Ca5ZnIn4 (P4/mmm)

The starting structure is a calculated one from the Alexandria database (agm006117947).

The geometry is from r2SCAN (our DFT code, 500 eV cutoff) under symmetry constraints. Values from PBEsol (our DFT code) and the machine-learned potential PET-OMat-S follow a separate relaxation.

Computing times, on virtual CPUs of a shared AMD EPYC server
Method | k-points | One run
r2SCAN (our DFT code) | 8×8×2 | 64 s on 1 CPU
r2SCAN (VASP) | 8×8×2 | not given
PBEsol (our DFT code) | 8×8×2 | 43 s on 1 CPU
r2SCAN+SOC (our DFT code) | 8×8×2 | 58 s on 2 CPUs
HSE06 (our DFT code) | 8×8×2 | 64 s on 6 CPUs
PET-OMat-S | n/a | under 1 s on 1 CPU
One run is the wall time to compute the 10-atom cell from scratch, at fixed geometry with those k-points, plus any analysis of its bands, orbitals and charges, which differs between methods.

The density of states is a broadened average over interpolated bands, and can be 20% or more from the value at the Fermi level itself.

data_Ca5ZnIn4
_symmetry_space_group_name_H-M 'P4/mmm'
_symmetry_Int_Tables_number 123
_cell_length_a 3.823
_cell_length_b 3.823
_cell_length_c 18.84
_cell_angle_alpha 90
_cell_angle_beta 90
_cell_angle_gamma 90
loop_
_atom_site_label
_atom_site_fract_x
_atom_site_fract_y
_atom_site_fract_z
Ca1 0 0 0
Ca2 0 0 0.2026
Ca3 0 0 0.4063
Zn1 0.5 0.5 0.5
In1 0.5 0.5 0.1014
In2 0.5 0.5 0.3043

Formation energy (eV/atom): r2SCAN gives −0.505, PBEsol gives −0.448, PET-OMat-S gives −0.438
Volume per atom (Å³): r2SCAN gives 27.53, PBEsol gives 26.59, PET-OMat-S gives 27.98
Bulk modulus (GPa): PBEsol gives 38, PET-OMat-S gives 32
Density of states at E_F (states/eV per atom): r2SCAN gives 0.44, PBEsol gives 0.48
Shear modulus (GPa): PBEsol gives 19, PET-OMat-S gives 18
Debye temperature from elasticity (K): PBEsol gives 226, PET-OMat-S gives 222

It has no band gap in r2SCAN. It has none in HSE06 either.

At 0 K, PBEsol finds no imaginary vibration at the zone centre, though PET-OMat-S finds it unstable, with imaginary vibration in a supercell of 40 atoms (down to 37i cm⁻¹).